Y4PbPTe2 (Imma)

Y4PbPTe2 was derived from Y4SnPTe2 (P2/m) by rearranging the P and Te atoms into a pattern of space group C2/m, then replacing Sn by Pb.

The geometry is from r2SCAN (500 eV cutoff) under symmetry constraints. Values from the hybrid HSE06, PBEsol and the machine-learned potential PET-OMAD-S follow a separate relaxation.

Computing times, on virtual CPUs of a shared AMD EPYC server
Method | k-points | One run
r2SCAN | 5×5×5 | 1.7 min on 2 CPUs
PBEsol | 5×5×5 | 2.1 min on 1 CPU
r2SCAN+rVV10 | 5×5×5 | 48 s on 2 CPUs
HSE06 | 5×5×5 | 61 s on 12 CPUs
HSE03 | 5×5×5 | 61 s on 12 CPUs
PET-OMAD-S | n/a | under 1 s on 1 CPU
One run is the wall time to compute the 16-atom cell from scratch, at fixed geometry with those k-points, plus any analysis of its bands, orbitals and charges, which differs between methods.

The formation energy's elemental references include orthorhombic P. HSE06 tends to make a metal's bands too wide and its moments too large, so a GGA is often nearer to measurement. The density of states is a broadened average over interpolated bands, and can be 20% or more from the value at the Fermi level itself.

The crystal is orthorhombic (Imma). Its primitive cell in POSCAR format:
Y4PbPTe2
1.0
0 -8.6295 0
7.4684 -4.3147 -0.0203
-2.481 4.3147 7.0443
P Te Y Pb
2 4 8 2
Direct
0.5 0.5 0
0 0 0.5
0 0.5 0
0.5 0 0.5
0 0.5 0.5
0.5 0.5 0.5
0.2544 0.2456 0.7544
0.7544 0.2456 0.7544
0.7456 0.7544 0.2456
0.2456 0.7544 0.2456
0.75 0.243 0.243
0.25 0.2417 0.2417
0.75 0.7583 0.7583
0.25 0.757 0.757
0 0 0
0.5 0 0

Property | r2SCAN | HSE06 | PBEsol | PET-OMAD-S
Formation energy (eV/atom) | −1.417 | −1.392 | −1.222 | −1.236
Volume per atom (Å³) | 28.35 | 28.06 | 27.16 | 27.11
Bulk modulus (GPa) | 66 | n/a | 69 | 71
Density of states within 0.4 eV of E_F (states/eV per atom) | 0.27 | 0.23 | 0.29 | n/a
Shear modulus (GPa) | 42 | n/a | 40 | 36
Debye temperature from elasticity (K) | 281 | n/a | 273 | 259

It has no band gap in r2SCAN, and the states at the Fermi level are mainly Y d. It has none in HSE06 or HSE03 either.

At 0 K, PET-OMAD-S finds no imaginary vibration at the zone centre.